Relaxed structures: Sr3Ti2O7

In Sr3Ti2O7, one Ti atom in 8 was replaced by Si or P. All runs used one cell of 48 atoms, in which the atoms and the lattice relaxed.

Si substituting for Ti in Sr3Ti2O7 (I4/mmm), 1 in 8, relaxed in r2SCAN:
48
Lattice="0.0002 -7.7494 0.0004 7.7494 -0.0002 0.0004 1.9379 -1.9379 10.1313" pbc="T T T"
O 1.94 -5.815 0.004
O 5.812 -7.755 1.931
O 7.745 -5.808 1.948
O 1.934 -3.87 1.948
O 5.813 -3.869 1.914
O 3.88 -1.937 1.93
O 7.743 -1.939 1.914
O 1.936 -7.752 1.963
Ti 1.936 -5.811 1.95
O 3.878 -5.811 1.963
Ti 5.816 -5.81 1.975
Ti 1.936 -1.941 1.975
Ti 5.816 -1.941 1.965
Sr 3.866 -7.741 3.745
Sr 7.759 -7.741 3.74
Sr 3.866 -3.884 3.74
Sr 7.761 -3.886 3.775
O 1.92 -5.795 3.939
O 5.828 -5.794 3.93
O 1.919 -1.953 3.93
O 5.828 -1.953 3.896
O 3.879 -7.753 6.209
O 7.746 -7.753 6.217
O 3.879 -3.871 6.217
Sr 1.909 -5.783 6.417
Sr 5.842 -5.784 6.419
O 7.749 -3.874 6.365
Sr 1.909 -1.967 6.418
Sr 5.842 -1.967 6.412
Ti 3.877 -7.751 8.133
O 1.932 -7.75 8.185
O 5.818 -7.751 8.185
Ti 7.75 -7.751 8.162
O 3.876 -5.807 8.185
O 7.749 -5.728 8.194
O 1.853 -3.874 8.194
Ti 3.877 -3.875 8.161
O 5.896 -3.874 8.191
Si 7.749 -3.875 8.189
O 7.748 -2.022 8.191
O 3.876 -1.943 8.184
O 7.747 -3.872 9.991
O 7.746 -7.754 10.121
Sr 5.833 -5.793 10.105
Sr 9.668 -5.793 10.106
O 3.879 -3.871 10.121
Sr 5.833 -1.958 10.108
Sr 9.668 -1.959 10.105

Si substituting for Ti in Sr3Ti2O7 (I4/mmm), 1 in 8, relaxed in PBEsol:
48
Lattice="0.0001 -7.7187 0.0004 7.7187 -0.0001 0.0004 1.9302 -1.9302 10.0686" pbc="T T T"
O 1.935 -5.794 0.002
O 5.79 -7.724 1.921
Ti 1.926 -5.786 1.949
O 7.716 -5.786 1.938
O 1.927 -3.857 1.938
O 5.791 -3.855 1.904
O 3.865 -1.931 1.921
Ti 5.792 -1.932 1.949
O 7.715 -1.932 1.904
O 1.93 -7.722 1.956
O 3.863 -5.789 1.956
Ti 5.791 -5.786 1.969
Ti 1.926 -1.931 1.969
Sr 3.853 -7.712 3.718
Sr 7.725 -7.712 3.715
Sr 3.853 -3.865 3.714
Sr 7.727 -3.868 3.752
O 1.912 -5.771 3.924
O 5.807 -5.771 3.917
O 1.912 -1.948 3.917
O 5.806 -1.947 3.881
O 3.864 -7.723 6.158
O 7.717 -7.723 6.167
O 3.864 -3.858 6.167
O 7.719 -3.86 6.308
Sr 1.903 -5.762 6.376
Sr 5.815 -5.762 6.379
Sr 1.902 -1.955 6.378
Sr 5.816 -1.956 6.372
O 1.926 -7.72 8.133
Ti 3.859 -7.719 8.08
O 5.795 -7.72 8.131
Ti 7.717 -7.716 8.107
O 3.861 -5.785 8.133
O 7.719 -5.711 8.141
O 1.852 -3.86 8.141
Ti 3.857 -3.858 8.106
O 5.872 -3.859 8.139
Si 7.715 -3.856 8.132
O 7.719 -2.012 8.139
O 3.861 -1.936 8.13
O 7.717 -3.858 9.94
Sr 5.805 -5.771 10.044
Sr 9.632 -5.772 10.047
Sr 5.806 -1.946 10.046
Sr 9.63 -1.946 10.044
O 7.715 -7.724 10.06
O 3.865 -3.856 10.059

Si substituting for Ti in Sr3Ti2O7 (I4/mmm), 1 in 8, relaxed in r2SCAN+D3(BJ)-ATM:
48
Lattice="0.0001 -7.7307 0.0003 7.7307 -0.0001 0.0003 1.933 -1.933 10.1068" pbc="T T T"
O 1.936 -5.802 0.003
O 5.799 -7.736 1.924
Ti 1.93 -5.795 1.948
O 7.727 -5.795 1.943
O 1.93 -3.862 1.943
O 5.8 -3.86 1.909
O 3.871 -1.933 1.924
O 7.726 -1.935 1.909
O 1.932 -7.734 1.957
O 3.869 -5.798 1.957
Ti 5.8 -5.795 1.971
Ti 1.93 -1.935 1.971
Ti 5.801 -1.935 1.955
Sr 3.858 -7.723 3.738
Sr 7.738 -7.723 3.733
Sr 3.858 -3.873 3.732
Sr 7.74 -3.875 3.77
O 1.917 -5.782 3.932
O 5.814 -5.782 3.924
O 1.916 -1.949 3.924
O 5.813 -1.948 3.889
O 3.87 -7.735 6.191
O 7.728 -7.735 6.199
O 3.869 -3.863 6.198
O 7.73 -3.864 6.345
Sr 1.904 -5.77 6.399
Sr 5.827 -5.77 6.401
Sr 1.905 -1.962 6.401
Sr 5.827 -1.961 6.394
Ti 3.866 -7.731 8.114
Ti 7.73 -7.733 8.142
Ti 3.868 -3.865 8.142
O 1.928 -7.732 8.166
O 5.804 -7.732 8.165
O 3.866 -5.793 8.166
O 7.73 -5.713 8.174
O 1.848 -3.865 8.174
O 5.883 -3.864 8.172
Si 7.731 -3.865 8.169
O 7.729 -2.017 8.172
O 3.867 -1.939 8.165
O 7.728 -3.863 9.97
O 7.728 -7.734 10.097
Sr 5.817 -5.779 10.081
Sr 9.645 -5.779 10.082
O 3.869 -3.863 10.096
Sr 5.817 -1.951 10.084
Sr 9.645 -1.952 10.081

P substituting for Ti in Sr3Ti2O7 (I4/mmm), 1 in 8, spin-polarized, relaxed in r2SCAN:
48
Lattice="0.0009 -7.7619 -0.0006 7.7619 -0.0009 -0.0006 1.94 -1.94 10.1267" pbc="T T T"
O 1.938 -5.821 0.006
Sr 3.894 -0.015 0.006
O 5.819 -7.772 1.929
Ti 1.934 -5.816 1.944
O 5.821 -3.86 1.899
O 3.889 -1.939 1.929
O 7.738 -1.942 1.899
O 1.935 -7.763 1.966
O 3.881 -5.818 1.966
Ti 5.823 -5.816 1.979
O 7.755 -5.813 1.951
O 1.93 -3.875 1.952
Ti 1.933 -1.944 1.98
Ti 5.82 -1.942 2.069
Sr 3.846 -7.728 3.736
Sr 7.79 -7.731 3.736
Sr 3.848 -3.911 3.737
Sr 7.789 -3.91 3.759
O 5.84 -5.786 3.935
O 1.903 -1.961 3.935
O 5.841 -1.963 3.93
O 1.914 -5.797 3.958
O 3.883 -7.766 6.197
O 7.75 -7.742 6.216
O 3.859 -3.871 6.216
Sr 1.932 -5.815 6.436
Sr 5.839 -5.832 6.421
O 7.74 -3.861 6.442
Sr 1.948 -1.96 6.422
Sr 5.821 -1.942 6.423
Ti 3.876 -7.758 8.147
O 1.919 -7.764 8.182
O 5.834 -7.764 8.185
Ti 7.756 -7.837 8.16
O 3.881 -5.802 8.182
O 7.744 -5.626 8.176
O 1.743 -3.865 8.177
Ti 3.954 -3.877 8.16
O 5.938 -3.867 8.161
P 7.792 -3.914 8.183
O 7.745 -2.059 8.161
O 3.881 -1.955 8.186
O 7.726 -3.847 9.856
O 7.755 -7.754 10.105
Sr 5.848 -5.814 10.119
Sr 9.684 -5.805 10.112
O 3.871 -3.876 10.106
Sr 9.693 -1.969 10.119

P substituting for Ti in Sr3Ti2O7 (I4/mmm), 1 in 8, spin-polarized, relaxed in r2SCAN+D3(BJ)-ATM:
48
Lattice="0.0006 -7.7383 -0.0004 7.7383 -0.0006 -0.0004 1.9343 -1.9343 10.1012" pbc="T T T"
O 1.933 -5.803 0.005
Sr 3.88 -0.013 0.005
O 5.801 -7.748 1.921
Ti 1.927 -5.798 1.944
O 7.731 -5.795 1.946
O 1.924 -3.864 1.947
O 5.803 -3.85 1.893
O 3.876 -1.934 1.922
O 7.717 -1.936 1.893
O 1.929 -7.74 1.961
O 3.869 -5.8 1.961
Ti 5.805 -5.798 1.975
Ti 1.926 -1.938 1.975
Ti 5.803 -1.936 2.052
Sr 3.837 -7.708 3.729
Sr 7.763 -7.711 3.729
Sr 3.839 -3.895 3.73
Sr 7.762 -3.896 3.757
O 5.822 -5.77 3.929
O 1.898 -1.955 3.93
O 5.823 -1.956 3.919
O 1.908 -5.779 3.951
O 3.872 -7.743 6.176
O 7.727 -7.724 6.196
O 3.853 -3.86 6.197
Sr 1.926 -5.797 6.416
Sr 5.818 -5.811 6.403
O 7.719 -3.852 6.418
Sr 1.94 -1.951 6.404
Sr 5.803 -1.936 6.404
Ti 7.732 -7.8 8.139
Ti 3.864 -7.735 8.128
Ti 3.929 -3.865 8.14
O 5.93 -3.856 8.145
O 7.723 -2.063 8.145
O 1.914 -7.74 8.162
O 5.816 -7.74 8.165
O 3.869 -5.785 8.162
O 7.723 -5.615 8.157
O 1.744 -3.855 8.157
P 7.76 -3.893 8.163
O 3.869 -1.949 8.165
O 7.708 -3.841 9.843
O 7.732 -7.733 10.081
Sr 5.826 -5.796 10.093
Sr 9.655 -5.788 10.087
O 3.861 -3.865 10.081
Sr 9.663 -1.959 10.093
